Relaxed structures: Hf4RhCu

In Hf4RhCu, every Hf atom was replaced by Ti, Zr or Nb. Each began in the structure of Hf4RhCu, and the atoms and the lattice relaxed within its symmetry.

Hf4RhCu (Cmmm), relaxed in PBEsol (VASP):
{"group": "Cmmm", "cell": {"a": 4.528, "b": 10.564, "c": 4.529}, "sites": [["Cu", "2c", 0, 0.5, 0.5], ["Hf", "4i", 0, 0.3452, 0], ["Hf", "4j", 0, 0.1556, 0.5], ["Rh", "2a", 0, 0, 0]]}

Hf4RhCu (Cmmm), relaxed in LDA (GPAW):
{"group": "Cmmm", "cell": {"a": 4.497, "b": 10.462, "c": 4.497}, "sites": [["Cu", "2c", 0, 0.5, 0.5], ["Hf", "4i", 0, 0.3451, 0], ["Hf", "4j", 0, 0.1554, 0.5], ["Rh", "2a", 0, 0, 0]]}

Hf4RhCu (Cmmm), relaxed in r2SCAN-L (VASP):
{"group": "Cmmm", "cell": {"a": 4.562, "b": 10.753, "c": 4.566}, "sites": [["Cu", "2c", 0, 0.5, 0.5], ["Hf", "4i", 0, 0.345, 0], ["Hf", "4j", 0, 0.1561, 0.5], ["Rh", "2a", 0, 0, 0]]}

Hf4RhCu (Cmmm), relaxed in r2SCAN+rVV10 (VASP):
{"group": "Cmmm", "cell": {"a": 4.54, "b": 10.659, "c": 4.542}, "sites": [["Cu", "2c", 0, 0.5, 0.5], ["Hf", "4i", 0, 0.3453, 0], ["Hf", "4j", 0, 0.1558, 0.5], ["Rh", "2a", 0, 0, 0]]}

Ti4RhCu (Cmmm), relaxed in PBEsol (VASP):
{"group": "Cmmm", "cell": {"a": 4.267, "b": 9.803, "c": 4.262}, "sites": [["Cu", "2c", 0, 0.5, 0.5], ["Rh", "2a", 0, 0, 0], ["Ti", "4i", 0, 0.3391, 0], ["Ti", "4j", 0, 0.1605, 0.5]]}

Zr4RhCu (Cmmm), relaxed in PBEsol (VASP):
{"group": "Cmmm", "cell": {"a": 4.601, "b": 10.63, "c": 4.598}, "sites": [["Cu", "2c", 0, 0.5, 0.5], ["Rh", "2a", 0, 0, 0], ["Zr", "4i", 0, 0.3463, 0], ["Zr", "4j", 0, 0.1536, 0.5]]}

Nb4RhCu (Cmmm), unstable to distortion according to a learned potential, relaxed in PBEsol (VASP):
{"group": "Cmmm", "cell": {"a": 4.613, "b": 8.978, "c": 4.676}, "sites": [["Cu", "2c", 0, 0.5, 0.5], ["Nb", "4i", 0, 0.3354, 0], ["Nb", "4j", 0, 0.1632, 0.5], ["Rh", "2a", 0, 0, 0]]}

Nb4RhCu (Cmmm), unstable to distortion according to a learned potential, relaxed in LDA (GPAW):
{"group": "Cmmm", "cell": {"a": 4.595, "b": 8.885, "c": 4.632}, "sites": [["Cu", "2c", 0, 0.5, 0.5], ["Nb", "4i", 0, 0.3355, 0], ["Nb", "4j", 0, 0.1638, 0.5], ["Rh", "2a", 0, 0, 0]]}

Nb4RhCu (Cmmm), unstable to distortion according to a learned potential, relaxed in r2SCAN-L (VASP):
{"group": "Cmmm", "cell": {"a": 4.634, "b": 9.148, "c": 4.726}, "sites": [["Cu", "2c", 0, 0.5, 0.5], ["Nb", "4i", 0, 0.3354, 0], ["Nb", "4j", 0, 0.1635, 0.5], ["Rh", "2a", 0, 0, 0]]}

Nb4RhCu (Cmmm), unstable to distortion according to a learned potential, relaxed in r2SCAN+rVV10 (VASP):
{"group": "Cmmm", "cell": {"a": 4.6, "b": 9.076, "c": 4.716}, "sites": [["Cu", "2c", 0, 0.5, 0.5], ["Nb", "4i", 0, 0.3356, 0], ["Nb", "4j", 0, 0.1628, 0.5], ["Rh", "2a", 0, 0, 0]]}

Ti4RhCu (Cmmm), held on the lattice of Hf4RhCu, relaxed in r2SCAN (VASP):
{"group": "Cmmm", "cell": {"a": 4.549, "b": 10.696, "c": 4.552}, "sites": [["Cu", "2c", 0, 0.5, 0.5], ["Rh", "2a", 0, 0, 0], ["Ti", "4i", 0, 0.3412, 0], ["Ti", "4j", 0, 0.1594, 0.5]]}

Ti4RhCu (Cmmm), held on the lattice of Hf4RhCu, relaxed in PBEsol (VASP):
{"group": "Cmmm", "cell": {"a": 4.528, "b": 10.564, "c": 4.529}, "sites": [["Cu", "2c", 0, 0.5, 0.5], ["Rh", "2a", 0, 0, 0], ["Ti", "4i", 0, 0.341, 0], ["Ti", "4j", 0, 0.1593, 0.5]]}
